Relaxed structures: AgCNS

In AgCNS, one S atom in 8 was replaced by Br, Te or Bi. All runs used one cell of 32 atoms, in which the atoms and the lattice relaxed.

AgCNS (Pnnm), relaxed in HISS+SOC:
{"group": "Pnnm", "cell": {"a": 7.083, "b": 11.37, "c": 4.271}, "sites": [["Ag", "4g", 0.1882, 0.1538, 0], ["C", "4g", 0.1631, 0.3767, 0.5], ["N", "4g", 0.244, 0.4643, 0.5], ["S", "4g", 0.0466, 0.2508, 0.5]]}

Te substituting for S in AgCNS (Pnnm), 1 in 8, relaxed in r2SCAN:
32
Lattice="-7.0563 -0.0143 -4.2359 7.0563 0.0143 -4.2359 -0.0229 -11.2744 0" pbc="T T T"
Ag -2.343 -7.291 -6.424
N -1.692 -5.196 -6.367
C -1.057 -4.216 -6.365
S -0.188 -2.813 -6.352
S 0.169 -8.481 -6.329
C 1.068 -7.105 -6.184
Ag 2.211 -4.026 -6.197
N 1.731 -6.151 -6.074
N 5.266 -10.82 -4.236
N -1.757 -10.738 -4.236
C 4.609 -9.856 -4.236
C -2.425 -9.779 -4.236
Ag 1.103 -9.689 -4.236
Ag -5.802 -9.433 -4.236
S 3.699 -8.476 -4.236
S -3.315 -8.386 -4.236
Te -3.674 -3.031 -4.236
S 3.382 -2.799 -4.236
Ag 5.874 -1.661 -4.236
Ag -1.23 -1.608 -4.236
C 2.449 -1.44 -4.236
C -4.74 -1.301 -4.236
N 1.761 -0.497 -4.236
N -5.362 -0.321 -4.236
N 1.731 -6.151 -2.397
C 1.068 -7.105 -2.288
Ag 2.211 -4.026 -2.275
S 0.169 -8.481 -2.143
N -1.692 -5.196 -2.105
C -1.057 -4.216 -2.106
S -0.188 -2.813 -2.12
Ag -2.343 -7.291 -2.048

Te substituting for S in AgCNS (Pnnm), 1 in 8, relaxed in PBEsol:
32
Lattice="-7.003 -0.0458 -4.162 7.003 0.0458 -4.162 -0.0731 -11.2962 0" pbc="T T T"
Ag -2.189 -7.412 -6.289
S 0.258 -8.48 -6.22
N -1.739 -5.314 -6.223
C -1.152 -4.297 -6.234
S -0.338 -2.853 -6.245
C 1.065 -7.039 -6.079
Ag 2.027 -3.934 -6.081
N 1.655 -6.031 -5.972
N -1.783 -10.905 -4.162
N 5.147 -10.94 -4.162
C -2.383 -9.896 -4.162
C 4.577 -9.915 -4.162
Ag 1.266 -9.566 -4.162
Ag -5.634 -9.396 -4.162
S 3.77 -8.463 -4.162
S -3.197 -8.449 -4.162
Te -3.776 -3.05 -4.162
S 3.217 -2.787 -4.162
Ag -1.349 -1.716 -4.162
Ag 5.644 -1.746 -4.162
C 2.389 -1.354 -4.162
C -4.741 -1.262 -4.162
N 1.79 -0.346 -4.162
N -5.282 -0.227 -4.162
N 1.655 -6.031 -2.351
C 1.065 -7.039 -2.245
Ag 2.027 -3.934 -2.243
S 0.258 -8.48 -2.104
N -1.739 -5.314 -2.101
C -1.152 -4.297 -2.09
S -0.338 -2.853 -2.079
Ag -2.189 -7.412 -2.035

Te substituting for S in AgCNS (Pnnm), 1 in 8, relaxed in HSE06:
32
Lattice="-7.3251 -0.0554 -4.3365 7.3251 0.0554 -4.3365 -0.0889 -11.5518 0" pbc="T T T"
Ag -2.194 -7.653 -6.557
S 0.412 -8.623 -6.483
N -1.801 -5.467 -6.477
C -1.267 -4.439 -6.492
S -0.498 -2.969 -6.511
Ag 2.03 -3.946 -6.386
C 1.157 -7.148 -6.34
N 1.679 -6.12 -6.239
N -1.904 -11.194 -4.337
N 5.329 -11.219 -4.337
C -2.444 -10.169 -4.337
C 4.824 -10.177 -4.337
Ag 1.372 -9.733 -4.337
Ag -5.78 -9.531 -4.337
S -3.202 -8.691 -4.337
S 4.082 -8.691 -4.337
Te -4.082 -3.06 -4.337
S 3.205 -2.824 -4.337
Ag 5.783 -1.855 -4.337
Ag -1.526 -1.842 -4.337
C 2.444 -1.353 -4.337
C -4.992 -1.239 -4.337
N 1.914 -0.324 -4.337
N -5.483 -0.196 -4.337
N 1.679 -6.12 -2.434
C 1.157 -7.148 -2.333
Ag 2.03 -3.946 -2.287
S 0.412 -8.623 -2.19
N -1.801 -5.467 -2.196
C -1.267 -4.439 -2.181
S -0.498 -2.969 -2.162
Ag -2.194 -7.653 -2.116

Te substituting for S in AgCNS (Pnnm), 1 in 8, relaxed in HISS+SOC:
32
Lattice="-7.2319 -0.0431 -4.3364 7.2319 0.0431 -4.3364 -0.0692 -11.4652 0" pbc="T T T"
S 0.346 -8.585 -6.476
Ag -2.232 -7.547 -6.549
N -1.759 -5.377 -6.487
C -1.21 -4.367 -6.496
S -0.413 -2.918 -6.509
Ag 2.091 -3.967 -6.376
C 1.127 -7.134 -6.345
N 1.672 -6.128 -6.253
N -1.871 -11.056 -4.336
N 5.278 -11.092 -4.336
C -2.43 -10.053 -4.336
C 4.75 -10.073 -4.336
Ag 1.318 -9.705 -4.336
Ag -5.795 -9.499 -4.336
S -3.223 -8.6 -4.336
S 3.971 -8.612 -4.336
Te -3.96 -3.052 -4.336
S 3.242 -2.826 -4.336
Ag -1.422 -1.779 -4.336
Ag 5.802 -1.798 -4.336
C 2.442 -1.381 -4.336
C -4.914 -1.259 -4.336
N 1.888 -0.376 -4.336
N -5.427 -0.236 -4.336
N 1.672 -6.128 -2.42
C 1.127 -7.134 -2.328
Ag 2.091 -3.967 -2.297
S 0.346 -8.585 -2.197
N -1.759 -5.377 -2.186
C -1.21 -4.367 -2.176
S -0.413 -2.918 -2.163
Ag -2.232 -7.547 -2.123

Bi substituting for S in AgCNS (Pnnm), 1 in 8, relaxed in r2SCAN (doubtful):
32
Lattice="-7.1379 -0.0267 -4.1359 7.1379 0.0267 -4.1359 -0.044 -11.3576 0" pbc="T T T"
Ag -2.351 -7.325 -6.327
S 0.143 -8.517 -6.182
N -1.696 -5.236 -6.243
C -1.054 -4.261 -6.225
S -0.166 -2.869 -6.182
C 1.051 -7.153 -5.993
Ag 2.211 -4.082 -5.986
N 1.721 -6.208 -5.854
N 5.255 -10.924 -4.136
N -1.765 -10.774 -4.136
C 4.611 -9.952 -4.136
C -2.448 -9.826 -4.136
Ag 1.043 -9.823 -4.136
Ag -5.794 -9.464 -4.136
S 3.696 -8.574 -4.136
S -3.353 -8.442 -4.136
Bi -3.689 -3.127 -4.136
S 3.43 -2.816 -4.136
Ag -1.351 -1.591 -4.136
Ag 6.096 -1.597 -4.136
C 2.488 -1.457 -4.136
C -4.902 -1.255 -4.136
N 1.799 -0.516 -4.136
N -5.539 -0.281 -4.136
N 1.721 -6.208 -2.417
C 1.051 -7.153 -2.279
Ag 2.211 -4.082 -2.286
S 0.143 -8.517 -2.089
S -0.166 -2.869 -2.09
N -1.696 -5.236 -2.029
C -1.054 -4.261 -2.047
Ag -2.351 -7.325 -1.945

Bi substituting for S in AgCNS (Pnnm), 1 in 8, relaxed in PBEsol:
32
Lattice="-7.0619 -0.0545 -4.086 7.0619 0.0545 -4.086 -0.0877 -11.3832 0" pbc="T T T"
Ag -2.193 -7.455 -6.194
S 0.244 -8.523 -6.104
N -1.735 -5.359 -6.133
C -1.151 -4.34 -6.128
S -0.329 -2.899 -6.118
C 1.055 -7.091 -5.921
Ag 2.012 -3.987 -5.878
N 1.647 -6.088 -5.786
N -1.787 -10.962 -4.086
N 5.144 -11.035 -4.086
C -2.397 -9.958 -4.086
C 4.585 -10.005 -4.086
Ag 1.249 -9.676 -4.086
Ag -5.641 -9.438 -4.086
S 3.778 -8.552 -4.086
S -3.223 -8.518 -4.086
Bi -3.798 -3.161 -4.086
S 3.265 -2.798 -4.086
Ag -1.441 -1.705 -4.086
Ag 5.765 -1.722 -4.086
C 2.434 -1.361 -4.086
C -4.877 -1.223 -4.086
N 1.838 -0.352 -4.086
N -5.401 -0.178 -4.086
N 1.647 -6.088 -2.386
C 1.055 -7.091 -2.251
Ag 2.012 -3.987 -2.294
S 0.244 -8.523 -2.068
S -0.329 -2.899 -2.054
Ag -2.193 -7.455 -1.978
N -1.735 -5.359 -2.039
C -1.151 -4.34 -2.044

Bi substituting for S in AgCNS (Pnnm), 1 in 8, relaxed in HSE06:
32
Lattice="-7.429 -0.0724 -4.2283 7.429 0.0724 -4.2283 -0.1174 -11.6321 0" pbc="T T T"
Ag -2.22 -7.679 -6.418
S 0.368 -8.671 -6.316
N -1.807 -5.495 -6.342
C -1.263 -4.471 -6.345
S -0.472 -3.012 -6.343
Ag 2.012 -4.011 -6.184
C 1.125 -7.207 -6.139
N 1.657 -6.186 -6.019
N 5.328 -11.295 -4.228
N -1.911 -11.214 -4.228
C -2.483 -10.206 -4.228
C 4.833 -10.248 -4.228
Ag 1.333 -9.871 -4.228
Ag -5.823 -9.587 -4.228
S 4.089 -8.763 -4.228
S -3.278 -8.747 -4.228
Bi -4.071 -3.146 -4.228
S 3.248 -2.878 -4.228
Ag -1.616 -1.795 -4.228
Ag 5.992 -1.788 -4.228
C 2.496 -1.397 -4.228
C -5.142 -1.195 -4.228
N 1.98 -0.361 -4.228
N -5.65 -0.157 -4.228
N 1.657 -6.186 -2.438
C 1.125 -7.207 -2.317
Ag 2.012 -4.011 -2.272
S 0.368 -8.671 -2.14
N -1.807 -5.495 -2.115
C -1.263 -4.471 -2.111
S -0.472 -3.012 -2.114
Ag -2.22 -7.679 -2.039
